Tetragonal Fe3PdPtNi from first principles

Fe3PdPtNi was modelled from Fe3CoPtNi (P4mm; itself made from CoFe by substitution) by replacing Co by Pd.

Method
Structure relaxed by PBEsol in the program VASP. Relaxed separately: r2SCAN (VASP).

Computing times, on virtual CPUs of a shared server
Method | k-points | One run
PBEsol (VASP) | 12×12×5 | 3.7 min on 2 CPUs
r2SCAN (VASP) | 12×12×5 | 2.8 min on 8 CPUs
One run is the wall time to compute the 6-atom cell from scratch, at fixed geometry with those k-points, plus any analysis of its bands, orbitals and charges, which differs between methods.

A machine-learned potential finds that this structure, once disturbed, distorts and gains at least 70 meV per atom. The density of states is a broadened average over interpolated bands, and can be 20% or more from the value at the Fermi level itself. Bulk Fe3PdPtNi was computed with parallel spins. At its relaxed geometry under PBEsol, the lower of two antiparallel starts ends about 40 meV per magnetic atom lower, so the moment, gap and stability given are not the ground state's.

Structure
data_Fe3PdPtNi
_symmetry_space_group_name_H-M 'P4mm'
_symmetry_Int_Tables_number 99
_cell_length_a 3.095
_cell_length_b 3.095
_cell_length_c 7.964
_cell_angle_alpha 90
_cell_angle_beta 90
_cell_angle_gamma 90
loop_
_atom_site_label
_atom_site_fract_x
_atom_site_fract_y
_atom_site_fract_z
Fe1 0 0 0.0198
Fe2 0 0 0.313
Fe3 0 0 0.6683
Pd1 0.5 0.5 0.4911
Ni1 0.5 0.5 0.1666
Pt1 0.5 0.5 0.8412

Properties
Method | Formation energy (eV/atom) | Spin moment per atom (μB) | Volume per atom (Å³) | Density of states at E_F (states/eV per atom)
PBEsol | 0.029 | 1.66 | 12.72 | 1.04
r2SCAN | n/a | 1.82 | 13.21 | 0.95

It has no band gap in PBEsol, and the states at the Fermi level are mainly Fe d. The machine-learned potential MACE-MPA-0 has no result, as it relaxes the parent to another structure. The force field EAM has no result, as it relaxes the crystal to another structure.

Stability
In PBEsol it is unstable against its elements.